Cd2Sn2HgTe5 (Cm)

Cd2Sn2HgTe5 was built from Cd2Sn2HgSe5 (C2/m; itself made from CdSe by substitution) by replacing Se by Te, then rearranging the Sn and Hg atoms into a pattern of space group Cm.

The geometry is from PBEsol (420 eV cutoff) under symmetry constraints. Values from the machine-learned potential PET-OMAD-S and r2SCAN follow a separate relaxation.

Computing times, on virtual CPUs of a shared AMD EPYC server
Method | k-points | One run
PBEsol | 6×5×5 | 4.8 min on 1 CPU
r2SCAN | 6×5×5 | 3.5 min on 2 CPUs
HSE06 | 6×5×5 | 5.1 min on 8 CPUs
PET-OMAD-S | n/a | under 1 s on 1 CPU
One run is the wall time to compute the 10-atom cell from scratch, at fixed geometry with those k-points, plus any analysis of its bands, orbitals and charges, which differs between methods.

A machine-learned potential finds that this structure, once disturbed, distorts and gains at least 7 meV per atom. The density of states is a broadened average over interpolated bands, and can be 20% or more from the value at the Fermi level itself.

The crystal is monoclinic (Cm). Its primitive cell in JSON:
{"lattice_angstrom": [[0.0, 6.0952, 0.0], [-6.8136, 3.0476, -0.004], [0.0032, 3.0476, 6.8363]], "species": ["Te", "Te", "Te", "Te", "Te", "Cd", "Cd", "Sn", "Sn", "Hg"], "fractional": [[0.0007, 0.9967, 0.002], [0.1906, 0.2119, 0.4069], [0.3947, 0.405, 0.8057], [0.6062, 0.5944, 0.1932], [0.8056, 0.7897, 0.5992], [0.898, 0.3976, 0.8063], [0.1001, 0.6007, 0.1991], [0.7006, 0.1978, 0.4009], [0.4993, 0.0047, 0.9967], [0.3042, 0.8014, 0.5901]]}

At 0 K, PET-OMAD-S finds no imaginary vibration in a supercell of 80 atoms.

Property | Method and value
Formation energy (eV/atom) | PBEsol gives −0.247, PET-OMAD-S gives −0.246, r2SCAN gives −0.289
Volume per atom (Å³) | PBEsol gives 28.39, PET-OMAD-S gives 28.33, r2SCAN gives 29.61
Bulk modulus (GPa) | PET-OMAD-S gives 51
Density of states at E_F (states/eV per atom) | PBEsol gives 0.26, r2SCAN gives 0.27

It has no band gap in PBEsol. It has none in HSE06 either.